Relaxed structures: CaMg2Au3

In CaMg2Au3, every Au atom was replaced by Cu, Ag or Pt. Each began in the structure of CaMg2Au3, and the atoms and the lattice relaxed within its symmetry.

CaMg2Au3 (P4/mmm), relaxed in PBEsol (our DFT code):
{"group": "P4/mmm", "cell": {"a": 3.364, "c": 10.135}, "sites": [["Au", "1d", 0.5, 0.5, 0.5], ["Au", "2h", 0.5, 0.5, 0.198], ["Ca", "1a", 0, 0, 0], ["Mg", "2g", 0, 0, 0.3448]]}

CaMg2Au3 (P4/mmm), relaxed in rMS-RPBEl (VASP):
{"group": "P4/mmm", "cell": {"a": 3.41, "c": 10.243}, "sites": [["Au", "1d", 0.5, 0.5, 0.5], ["Au", "2h", 0.5, 0.5, 0.202], ["Ca", "1a", 0, 0, 0], ["Mg", "2g", 0, 0, 0.346]]}

CaMg2Au3 (P4/mmm), relaxed in r2SCAN+SOC (our DFT code):
{"group": "P4/mmm", "cell": {"a": 3.365, "c": 10.211}, "sites": [["Au", "1d", 0.5, 0.5, 0.5], ["Au", "2h", 0.5, 0.5, 0.2002], ["Ca", "1a", 0, 0, 0], ["Mg", "2g", 0, 0, 0.3455]]}

CaMg2Au3 (P4/mmm), relaxed in HSE12 (our DFT code):
{"group": "P4/mmm", "cell": {"a": 3.386, "c": 10.331}, "sites": [["Au", "1d", 0.5, 0.5, 0.5], ["Au", "2h", 0.5, 0.5, 0.2004], ["Ca", "1a", 0, 0, 0], ["Mg", "2g", 0, 0, 0.3444]]}

CaMg2Cu3 (P4/mmm), unstable to distortion according to a learned potential, relaxed in PBEsol (our DFT code):
{"group": "P4/mmm", "cell": {"a": 3.274, "c": 9.591}, "sites": [["Ca", "1a", 0, 0, 0], ["Cu", "1d", 0.5, 0.5, 0.5], ["Cu", "2h", 0.5, 0.5, 0.2093], ["Mg", "2g", 0, 0, 0.3462]]}

CaMg2Cu3 (P4/mmm), unstable to distortion according to a learned potential, relaxed in rMS-RPBEl (VASP):
{"group": "P4/mmm", "cell": {"a": 3.357, "c": 9.681}, "sites": [["Ca", "1a", 0, 0, 0], ["Cu", "1d", 0.5, 0.5, 0.5], ["Cu", "2h", 0.5, 0.5, 0.2153], ["Mg", "2g", 0, 0, 0.3472]]}

CaMg2Cu3 (P4/mmm), unstable to distortion according to a learned potential, relaxed in r2SCAN+SOC (our DFT code):
{"group": "P4/mmm", "cell": {"a": 3.285, "c": 9.696}, "sites": [["Ca", "1a", 0, 0, 0], ["Cu", "1d", 0.5, 0.5, 0.5], ["Cu", "2h", 0.5, 0.5, 0.2111], ["Mg", "2g", 0, 0, 0.3467]]}

CaMg2Cu3 (P4/mmm), unstable to distortion according to a learned potential, relaxed in HSE12 (our DFT code):
{"group": "P4/mmm", "cell": {"a": 3.36, "c": 9.751}, "sites": [["Ca", "1a", 0, 0, 0], ["Cu", "1d", 0.5, 0.5, 0.5], ["Cu", "2h", 0.5, 0.5, 0.212], ["Mg", "2g", 0, 0, 0.346]]}

CaMg2Cu3 (P4/mmm), unstable to distortion according to a learned potential, relaxed in HSE06 (our DFT code):
{"group": "P4/mmm", "cell": {"a": 3.357, "c": 9.734}, "sites": [["Ca", "1a", 0, 0, 0], ["Cu", "1d", 0.5, 0.5, 0.5], ["Cu", "2h", 0.5, 0.5, 0.2119], ["Mg", "2g", 0, 0, 0.3459]]}

CaMg2Ag3 (P4/mmm), relaxed in PBEsol (our DFT code):
{"group": "P4/mmm", "cell": {"a": 3.403, "c": 10.275}, "sites": [["Ag", "1d", 0.5, 0.5, 0.5], ["Ag", "2h", 0.5, 0.5, 0.2009], ["Ca", "1a", 0, 0, 0], ["Mg", "2g", 0, 0, 0.3453]]}

CaMg2Ag3 (P4/mmm), relaxed in rMS-RPBEl (VASP):
{"group": "P4/mmm", "cell": {"a": 3.467, "c": 10.446}, "sites": [["Ag", "1d", 0.5, 0.5, 0.5], ["Ag", "2h", 0.5, 0.5, 0.2043], ["Ca", "1a", 0, 0, 0], ["Mg", "2g", 0, 0, 0.3465]]}

CaMg2Ag3 (P4/mmm), relaxed in r2SCAN+SOC (our DFT code):
{"group": "P4/mmm", "cell": {"a": 3.432, "c": 10.348}, "sites": [["Ag", "1d", 0.5, 0.5, 0.5], ["Ag", "2h", 0.5, 0.5, 0.2019], ["Ca", "1a", 0, 0, 0], ["Mg", "2g", 0, 0, 0.3458]]}

CaMg2Ag3 (P4/mmm), relaxed in HSE12 (our DFT code):
{"group": "P4/mmm", "cell": {"a": 3.445, "c": 10.583}, "sites": [["Ag", "1d", 0.5, 0.5, 0.5], ["Ag", "2h", 0.5, 0.5, 0.2014], ["Ca", "1a", 0, 0, 0], ["Mg", "2g", 0, 0, 0.3442]]}

CaMg2Ag3 (P4/mmm), relaxed in HSE06 (our DFT code):
{"group": "P4/mmm", "cell": {"a": 3.445, "c": 10.567}, "sites": [["Ag", "1d", 0.5, 0.5, 0.5], ["Ag", "2h", 0.5, 0.5, 0.2014], ["Ca", "1a", 0, 0, 0], ["Mg", "2g", 0, 0, 0.3442]]}

CaMg2Pt3 (P4/mmm), relaxed in PBEsol (our DFT code):
{"group": "P4/mmm", "cell": {"a": 3.05, "c": 10.768}, "sites": [["Ca", "1a", 0, 0, 0], ["Mg", "2g", 0, 0, 0.3434], ["Pt", "1d", 0.5, 0.5, 0.5], ["Pt", "2h", 0.5, 0.5, 0.1914]]}

CaMg2Pt3 (P4/mmm), relaxed in rMS-RPBEl (VASP):
{"group": "P4/mmm", "cell": {"a": 3.084, "c": 10.849}, "sites": [["Ca", "1a", 0, 0, 0], ["Mg", "2g", 0, 0, 0.3445], ["Pt", "1d", 0.5, 0.5, 0.5], ["Pt", "2h", 0.5, 0.5, 0.1944]]}

CaMg2Pt3 (P4/mmm), relaxed in r2SCAN+SOC (our DFT code):
{"group": "P4/mmm", "cell": {"a": 3.066, "c": 10.769}, "sites": [["Ca", "1a", 0, 0, 0], ["Mg", "2g", 0, 0, 0.344], ["Pt", "1d", 0.5, 0.5, 0.5], ["Pt", "2h", 0.5, 0.5, 0.1933]]}

CaMg2Pt3 (P4/mmm), relaxed in HSE12 (our DFT code):
{"group": "P4/mmm", "cell": {"a": 3.062, "c": 10.847}, "sites": [["Ca", "1a", 0, 0, 0], ["Mg", "2g", 0, 0, 0.3438], ["Pt", "1d", 0.5, 0.5, 0.5], ["Pt", "2h", 0.5, 0.5, 0.1935]]}

CaMg2Pt3 (P4/mmm), relaxed in HSE06 (our DFT code):
{"group": "P4/mmm", "cell": {"a": 3.065, "c": 10.853}, "sites": [["Ca", "1a", 0, 0, 0], ["Mg", "2g", 0, 0, 0.3438], ["Pt", "1d", 0.5, 0.5, 0.5], ["Pt", "2h", 0.5, 0.5, 0.1934]]}

CaMg2Pt3 (P4/mmm), held on the lattice of CaMg2Au3, relaxed in r2SCAN (our DFT code):
{"group": "P4/mmm", "cell": {"a": 3.38, "c": 10.218}, "sites": [["Ca", "1a", 0, 0, 0], ["Mg", "2g", 0, 0, 0.3451], ["Pt", "1d", 0.5, 0.5, 0.5], ["Pt", "2h", 0.5, 0.5, 0.2025]]}

CaMg2Pt3 (P4/mmm), held on the lattice of CaMg2Au3, relaxed in PBEsol (our DFT code):
{"group": "P4/mmm", "cell": {"a": 3.364, "c": 10.135}, "sites": [["Ca", "1a", 0, 0, 0], ["Mg", "2g", 0, 0, 0.3448], ["Pt", "1d", 0.5, 0.5, 0.5], ["Pt", "2h", 0.5, 0.5, 0.2012]]}

CaMg2Pt3 (P4/mmm), held on the lattice of CaMg2Au3, relaxed in rMS-RPBEl (VASP):
{"group": "P4/mmm", "cell": {"a": 3.41, "c": 10.243}, "sites": [["Ca", "1a", 0, 0, 0], ["Mg", "2g", 0, 0, 0.3463], ["Pt", "1d", 0.5, 0.5, 0.5], ["Pt", "2h", 0.5, 0.5, 0.207]]}

CaMg2Pt3 (P4/mmm), held on the lattice of CaMg2Au3, relaxed in r2SCAN+SOC (our DFT code):
{"group": "P4/mmm", "cell": {"a": 3.365, "c": 10.211}, "sites": [["Ca", "1a", 0, 0, 0], ["Mg", "2g", 0, 0, 0.3459], ["Pt", "1d", 0.5, 0.5, 0.5], ["Pt", "2h", 0.5, 0.5, 0.2028]]}

CaMg2Pt3 (P4/mmm), held on the lattice of CaMg2Au3, relaxed in HSE12 (our DFT code):
{"group": "P4/mmm", "cell": {"a": 3.386, "c": 10.332}, "sites": [["Ca", "1a", 0, 0, 0], ["Mg", "2g", 0, 0, 0.3456], ["Pt", "1d", 0.5, 0.5, 0.5], ["Pt", "2h", 0.5, 0.5, 0.2049]]}

CaMg2Pt3 (P4/mmm), held on the lattice of CaMg2Au3, relaxed in HSE06 (our DFT code):
{"group": "P4/mmm", "cell": {"a": 3.388, "c": 10.318}, "sites": [["Ca", "1a", 0, 0, 0], ["Mg", "2g", 0, 0, 0.3456], ["Pt", "1d", 0.5, 0.5, 0.5], ["Pt", "2h", 0.5, 0.5, 0.2046]]}
